Relaxed structures from a DFT study of Pt on In's site in InP (F-43m)

They can include metastable forms, forms that only their symmetry keeps from distorting, and reference structures, such as a clean host or a free molecule. Many lattices were held, and may come from another functional.

A supercell with the defect (31 In, 32 P and 1 Pt atoms, charge -1), relaxed in r2SCAN:
64
Lattice="0 11.8937 0 -11.8937 0 0 0 0 11.8937" pbc="T T T"
In -9.037 2.909 0.035
In -11.892 5.943 0.001
In -5.945 5.943 0.001
In -2.853 8.978 0.036
Pt -11.89 11.89 0
In -5.944 11.89 0.001
P -10.656 1.408 1.412
P -1.234 10.479 1.412
P -4.399 1.46 1.464
P -7.446 4.415 1.466
P -1.488 4.469 1.5
P -10.403 7.419 1.5
P -4.445 7.473 1.466
P -7.492 10.428 1.463
In -9.037 0.032 2.914
In -5.925 2.937 2.941
In -5.967 8.951 2.94
In -2.853 11.856 2.913
In -11.88 2.994 2.998
In -8.893 5.936 2.964
In -2.998 5.953 2.964
In -0.011 8.893 2.998
P -7.446 1.462 4.419
P -4.445 10.426 4.418
P -1.487 1.496 4.473
P -4.475 4.447 4.45
P -10.379 4.473 4.476
P -7.415 7.441 4.45
P -1.511 7.414 4.477
P -10.403 10.391 4.473
In -8.894 2.96 5.94
In -11.892 5.943 5.948
In -5.945 5.943 5.948
In -2.998 8.927 5.939
In -11.892 11.89 5.948
In -5.945 11.89 5.947
In -2.998 2.96 5.956
In -8.893 8.927 5.956
P -10.404 1.496 7.423
P -7.416 4.447 7.445
P -1.512 4.473 7.419
P -10.379 7.414 7.418
P -4.475 7.441 7.445
P -1.488 10.391 7.422
P -4.445 1.462 7.476
P -7.446 10.426 7.476
In -0.012 2.994 8.898
In -2.997 5.936 8.931
In -8.893 5.952 8.932
In -11.88 8.893 8.897
In -2.854 0.032 8.982
In -5.966 2.937 8.954
In -5.925 8.95 8.954
In -9.037 11.856 8.982
P -7.491 1.46 10.431
P -4.445 4.415 10.429
P -10.403 4.469 10.395
P -1.487 7.418 10.396
P -7.445 7.472 10.43
P -4.399 10.428 10.431
P -1.234 1.408 10.484
P -10.656 10.478 10.482
In -2.854 2.909 11.859
In -9.037 8.978 11.859

A supercell with the defect (107 In, 108 P and 1 Pt atoms, charge -1), relaxed in r2SCAN:
216
Lattice="0 17.8406 0 -17.8406 0 0 0 0 17.8406" pbc="T T T"
In -5.882 -0.001 0.001
In -15.017 2.918 0.035
In -8.92 2.951 0
In -11.919 5.912 0.007
In 0.002 5.955 0
In -14.861 8.92 -0.001
In -8.92 8.919 0.001
In -2.979 8.921 0
In -5.923 11.928 0.008
In -8.92 14.891 0
In -2.824 14.924 0.041
Pt -17.825 17.838 0.003
P -16.64 1.442 1.418
P -1.223 16.42 1.421
P -10.432 1.475 1.475
P -4.364 1.467 1.473
P -13.435 4.421 1.471
P -7.415 4.432 1.481
P -1.475 4.486 1.506
P -16.348 7.441 1.49
P -10.408 7.412 1.477
P -4.474 7.436 1.483
P -13.37 10.408 1.483
P -7.435 10.429 1.477
P -1.492 10.402 1.489
P -16.372 13.364 1.503
P -10.427 13.411 1.48
P -4.407 13.418 1.471
P -13.479 16.375 1.466
P -7.409 16.365 1.476
In -15.03 0.034 2.904
In -8.92 0 2.95
In -5.892 2.942 2.943
In -11.951 14.901 2.94
In -2.824 17.799 2.917
In -17.829 3.02 3.021
In -11.926 2.962 2.961
In -14.859 5.95 2.973
In -8.914 5.923 2.959
In -2.983 5.956 2.971
In -11.878 8.919 2.964
In -5.966 8.923 2.965
In -0.001 8.922 2.976
In -14.864 11.891 2.966
In -8.93 11.918 2.959
In -2.983 11.891 2.974
In -0.03 14.83 3.011
In -5.915 14.878 2.963
P -13.445 1.469 4.411
P -7.416 1.481 4.431
P -10.414 4.442 4.442
P -7.429 13.398 4.442
P -10.427 16.36 4.43
P -4.407 16.369 4.422
P -1.479 1.504 4.483
P -16.336 4.498 4.498
P -4.459 4.458 4.458
P -13.365 7.437 4.456
P -7.443 7.425 4.453
P -1.493 7.439 4.464
P -16.349 10.405 4.462
P -10.399 10.415 4.452
P -4.477 10.404 4.457
P -1.506 13.344 4.497
P -13.383 13.385 4.455
P -16.372 16.338 4.477
In -11.924 0.007 5.907
In -14.861 2.973 5.949
In -8.913 2.959 5.923
In -11.884 5.939 5.938
In -5.953 5.939 5.94
In -14.858 8.92 5.943
In -8.921 8.92 5.941
In -2.984 8.923 5.946
In -11.89 11.902 5.938
In -5.958 11.901 5.939
In -14.863 14.874 5.949
In -8.93 14.881 5.923
In -5.923 17.833 5.913
In -0.002 0.002 5.954
In -2.982 2.969 5.955
In -0.007 5.964 5.964
In -17.837 11.878 5.963
In -2.983 14.866 5.95
P -16.349 1.489 7.439
P -10.409 1.475 7.409
P -4.474 1.484 7.436
P -13.364 4.456 7.435
P -7.442 4.451 7.427
P -1.493 4.463 7.438
P -16.345 7.443 7.44
P -10.404 7.431 7.432
P -4.469 7.429 7.432
P -13.372 10.411 7.43
P -7.437 10.409 7.432
P -1.496 10.399 7.441
P -16.349 13.379 7.436
P -10.399 13.389 7.425
P -4.477 13.384 7.437
P -13.37 16.357 7.433
P -7.435 16.364 7.412
P -1.492 16.352 7.439
In -14.861 0.001 8.92
In -8.92 -0.001 8.922
In -2.98 0 8.92
In -11.875 2.965 8.916
In -5.963 2.964 8.925
In 0 2.977 8.92
In -14.857 5.946 8.916
In -8.92 5.941 8.921
In -2.983 5.943 8.925
In -11.889 8.921 8.92
In -5.951 8.92 8.921
In -0.002 8.919 8.922
In -14.858 11.898 8.921
In -8.921 11.899 8.92
In -2.984 11.895 8.918
In -11.878 14.877 8.922
In -5.966 14.875 8.917
In -0.001 14.865 8.919
P -13.365 1.484 10.403
P -7.43 1.475 10.432
P -1.491 1.489 10.401
P -16.347 4.465 10.401
P -10.396 4.451 10.416
P -4.473 4.453 10.408
P -13.37 7.431 10.41
P -7.435 7.43 10.41
P -1.495 7.438 10.403
P -16.345 10.4 10.398
P -10.404 10.409 10.41
P -4.47 10.409 10.411
P -13.365 13.385 10.404
P -7.443 13.388 10.416
P -1.493 13.377 10.401
P -16.348 16.351 10.4
P -10.408 16.364 10.429
P -4.474 16.357 10.404
In -5.915 0.007 11.935
In 0.002 0 11.885
In -14.856 2.972 11.882
In -8.925 2.959 11.919
In -2.978 2.97 11.895
In -11.886 5.94 11.901
In -5.955 5.938 11.903
In -17.834 5.96 11.88
In -14.857 8.925 11.894
In -8.92 8.92 11.9
In -2.983 8.916 11.898
In -11.884 11.902 11.901
In -5.953 11.9 11.902
In -0.007 11.876 11.876
In -14.859 14.868 11.891
In -8.914 14.881 11.917
In -2.983 14.87 11.884
In -11.919 17.833 11.929
P -16.336 13.343 13.342
P -16.359 1.505 13.352
P -10.424 1.481 13.409
P -4.392 1.466 13.433
P -7.421 4.44 13.401
P -13.38 4.458 13.382
P -1.5 4.49 13.35
P -16.347 7.44 13.376
P -10.395 7.425 13.39
P -4.473 7.433 13.387
P -13.364 10.405 13.385
P -7.442 10.414 13.39
P -1.493 10.402 13.377
P -10.414 13.398 13.399
P -4.459 13.383 13.383
P -1.475 16.334 13.355
P -13.435 16.37 13.42
P -7.415 16.36 13.409
In 0.001 3.015 14.826
In -17.829 14.819 14.821
In -8.92 0 14.89
In -2.807 0.026 14.941
In -11.947 2.943 14.898
In -5.91 2.958 14.883
In -8.925 5.921 14.882
In -2.978 5.945 14.87
In -14.856 5.959 14.869
In -11.875 8.924 14.875
In -5.963 8.915 14.876
In 0 8.92 14.864
In -14.861 11.892 14.867
In -8.913 11.917 14.882
In -2.982 11.885 14.872
In -11.927 14.88 14.879
In -5.892 14.898 14.898
In -15.017 17.805 14.923
P -16.359 4.489 16.336
P -1.479 13.358 16.337
P -1.177 1.417 16.423
P -13.478 1.472 16.368
P -7.409 1.474 16.367
P -10.424 4.432 16.359
P -4.392 4.407 16.375
P -13.365 7.438 16.357
P -7.43 7.408 16.366
P -1.491 7.44 16.352
P -16.349 10.401 16.351
P -10.409 10.431 16.366
P -4.475 10.405 16.357
P -13.445 13.43 16.371
P -7.416 13.409 16.359
P -16.64 16.422 16.399
P -10.432 16.366 16.365
P -4.364 16.368 16.373
In -11.958 0.004 17.837
In -2.807 2.9 17.814
In -5.915 5.906 17.834
In -11.924 11.933 17.833
In -0.002 11.886 17.839
In -15.03 14.937 17.807

A supercell with the defect (31 In, 32 P and 1 Pt atoms, charge -1), relaxed in HSE06 with r2SCAN's correction to the forces for the k-mesh:
64
Lattice="0 11.8446 0 -11.8446 0 0 0 0 11.8446" pbc="T T T"
In -5.923 -0.001 0.001
Pt -0.001 -0.001 0.001
In -9.006 2.898 0.037
In -5.923 5.921 0.001
In -0.001 5.921 0.001
In -2.841 8.945 0.037
P -10.619 1.424 1.422
P -1.224 10.423 1.422
P -4.379 1.457 1.455
P -7.415 4.399 1.457
P -1.485 4.458 1.492
P -10.358 7.388 1.492
P -4.428 7.447 1.457
P -7.464 10.389 1.455
In -9.006 0.035 2.9
In -5.902 2.927 2.929
In -5.945 8.916 2.929
In -2.841 11.808 2.9
In 0 2.993 2.995
In -8.857 5.911 2.952
In -2.989 5.932 2.952
In -0.002 8.85 2.995
P -7.415 1.459 4.397
P -4.457 4.433 4.431
P -7.386 7.414 4.431
P -4.428 10.387 4.397
P -1.485 1.493 4.456
P -10.338 4.459 4.458
P -1.505 7.387 4.458
P -10.358 10.353 4.456
In -5.923 -0.001 5.923
In -0.001 -0.001 5.923
In -8.857 2.95 5.913
In -2.989 2.95 5.933
In -5.923 5.921 5.923
In -0.001 5.921 5.923
In -8.857 8.893 5.933
In -2.989 8.893 5.913
P -10.358 1.493 7.386
P -4.428 1.459 7.446
P -7.386 4.433 7.412
P -1.505 4.459 7.385
P -10.338 7.387 7.385
P -4.457 7.414 7.412
P -7.415 10.387 7.446
P -1.485 10.353 7.386
In -2.841 0.035 8.946
In -5.945 2.927 8.918
In -0.002 2.993 8.852
In -8.857 5.932 8.895
In -2.989 5.911 8.895
In 0 8.85 8.852
In -5.902 8.916 8.918
In -9.006 11.808 8.946
P -1.224 1.424 10.421
P -7.464 1.457 10.388
P -4.428 4.399 10.386
P -10.358 4.458 10.351
P -7.415 7.447 10.386
P -1.485 7.388 10.351
P -10.619 10.423 10.421
P -4.379 10.389 10.388
In -2.841 2.898 11.809
In -9.006 8.945 11.809

A supercell with the defect (31 In, 32 P and 1 Pt atoms, charge -1), relaxed in PBEsol with r2SCAN's correction to the forces for the k-mesh:
64
Lattice="0 11.8636 0 -11.8636 0 0 0 0 11.8636" pbc="T T T"
In -5.933 -0.001 0.001
Pt -0.001 -0.001 0.001
In -9.011 2.905 0.037
In -5.933 5.931 0.001
In -0.001 5.931 0.001
In -2.854 8.957 0.037
P -10.623 1.394 1.392
P -1.239 10.472 1.392
P -4.391 1.462 1.46
P -7.428 4.41 1.461
P -1.481 4.456 1.493
P -10.381 7.41 1.493
P -4.434 7.455 1.461
P -7.47 10.404 1.46
In -9.011 0.035 2.907
In -5.915 2.934 2.936
In -5.95 8.928 2.936
In -2.854 11.826 2.907
In -11.84 2.981 2.983
In -8.876 5.925 2.956
In -2.99 5.936 2.956
In -0.025 8.881 2.983
P -7.428 1.463 4.408
P -4.464 4.439 4.437
P -7.398 7.426 4.437
P -4.434 10.403 4.408
P -1.481 1.495 4.454
P -10.353 4.464 4.462
P -1.508 7.401 4.462
P -10.381 10.37 4.454
In -5.933 -0.001 5.933
In -0.001 -0.001 5.933
In -8.876 2.954 5.927
In -2.99 2.954 5.938
In -5.933 5.931 5.933
In -0.001 5.931 5.933
In -8.876 8.907 5.938
In -2.99 8.907 5.927
P -10.381 1.495 7.408
P -7.398 4.439 7.424
P -1.508 4.464 7.399
P -10.353 7.401 7.399
P -4.464 7.426 7.424
P -1.481 10.37 7.408
P -4.434 1.463 7.453
P -7.428 10.403 7.453
In -5.95 2.934 8.93
In -0.025 2.981 8.883
In -8.876 5.936 8.909
In -2.99 5.925 8.909
In -11.84 8.881 8.883
In -5.915 8.928 8.93
In -2.854 0.035 8.959
In -9.011 11.826 8.959
P -7.47 1.462 10.402
P -4.434 4.41 10.401
P -10.381 4.456 10.368
P -1.481 7.41 10.368
P -7.428 7.455 10.401
P -4.391 10.404 10.402
P -1.239 1.394 10.47
P -10.623 10.472 10.47
In -2.854 2.905 11.828
In -9.011 8.957 11.828
